Relaxed structures: IrTeCl

In IrTeCl, every Cl atom was replaced by Br or I. Each began in the structure of IrTeCl, and the atoms and the lattice relaxed within its symmetry.

IrTeCl (P3m1), relaxed in rev-vdW-DF2 (VASP):
{"group": "P3m1", "cell": {"a": 3.77, "c": 5.764}, "sites": [["Cl", "1a", 0, 0, 0.7523], ["Ir", "1b", "1/3", "2/3", 0.9997], ["Te", "1c", "2/3", "1/3", 0.2379]]}

IrTeCl (P3m1), relaxed in r2SCAN+rVV10 (VASP):
{"group": "P3m1", "cell": {"a": 3.743, "c": 5.91}, "sites": [["Cl", "1a", 0, 0, 0.7568], ["Ir", "1b", "1/3", "2/3", 0.0007], ["Te", "1c", "2/3", "1/3", 0.2325]]}

IrTeCl (P3m1), relaxed in HSE06+D3(BJ) (VASP):
{"group": "P3m1", "cell": {"a": 3.713, "c": 5.577}, "sites": [["Cl", "1a", 0, 0, 0.7523], ["Ir", "1b", "1/3", "2/3", 0.9954], ["Te", "1c", "2/3", "1/3", 0.2423]]}

IrTeCl (P3m1), relaxed in LDA (SIESTA):
{"group": "P3m1", "cell": {"a": 3.731, "c": 5.499}, "sites": [["Cl", "1a", 0, 0, 0.7496], ["Ir", "1b", "1/3", "2/3", 0.9925], ["Te", "1c", "2/3", "1/3", 0.2477]]}

IrTeBr (P3m1), relaxed in r2SCAN+D3(BJ) (VASP):
{"group": "P3m1", "cell": {"a": 3.796, "c": 6.148}, "sites": [["Br", "1a", 0, 0, 0.7563], ["Ir", "1b", "1/3", "2/3", 0.0067], ["Te", "1c", "2/3", "1/3", 0.227]]}

IrTeBr (P3m1), relaxed in HSE06+D3(BJ) (VASP):
{"group": "P3m1", "cell": {"a": 3.775, "c": 5.747}, "sites": [["Br", "1a", 0, 0, 0.7496], ["Ir", "1b", "1/3", "2/3", 0.0019], ["Te", "1c", "2/3", "1/3", 0.2384]]}

IrTeI (P3m1), relaxed in rev-vdW-DF2 (VASP):
{"group": "P3m1", "cell": {"a": 3.965, "c": 6.058}, "sites": [["I", "1a", 0, 0, 0.7546], ["Ir", "1b", "1/3", "2/3", 0.0071], ["Te", "1c", "2/3", "1/3", 0.2282]]}

IrTeI (P3m1), relaxed in HSE06+D3(BJ) (VASP) (doubtful: it relaxed to a cell whose proportions differ from the given one's by over 8%):
{"group": "P3m1", "cell": {"a": 3.923, "c": 5.62}, "sites": [["I", "1a", 0, 0, 0.7463], ["Ir", "1b", "1/3", "2/3", 0.0038], ["Te", "1c", "2/3", "1/3", 0.2398]]}

IrTeI (P3m1), relaxed in LDA (SIESTA):
{"group": "P3m1", "cell": {"a": 3.942, "c": 5.834}, "sites": [["I", "1a", 0, 0, 0.7492], ["Ir", "1b", "1/3", "2/3", 0.0045], ["Te", "1c", "2/3", "1/3", 0.2361]]}

IrTeBr (P3m1), held on the lattice of IrTeCl, relaxed in r2SCAN+D3(BJ) (VASP):
{"group": "P3m1", "cell": {"a": 3.74, "c": 5.885}, "sites": [["Br", "1a", 0, 0, 0.7429], ["Ir", "1b", "1/3", "2/3", 0.0072], ["Te", "1c", "2/3", "1/3", 0.2398]]}

IrTeBr (P3m1), held on the lattice of IrTeCl, relaxed in rev-vdW-DF2 (VASP):
{"group": "P3m1", "cell": {"a": 3.77, "c": 5.764}, "sites": [["Br", "1a", 0, 0, 0.7387], ["Ir", "1b", "1/3", "2/3", 0.0063], ["Te", "1c", "2/3", "1/3", 0.2448]]}

IrTeBr (P3m1), held on the lattice of IrTeCl, relaxed in HSE06+D3(BJ) (VASP):
{"group": "P3m1", "cell": {"a": 3.713, "c": 5.577}, "sites": [["Br", "1a", 0, 0, 0.7393], ["Ir", "1b", "1/3", "2/3", 0.002], ["Te", "1c", "2/3", "1/3", 0.2486]]}
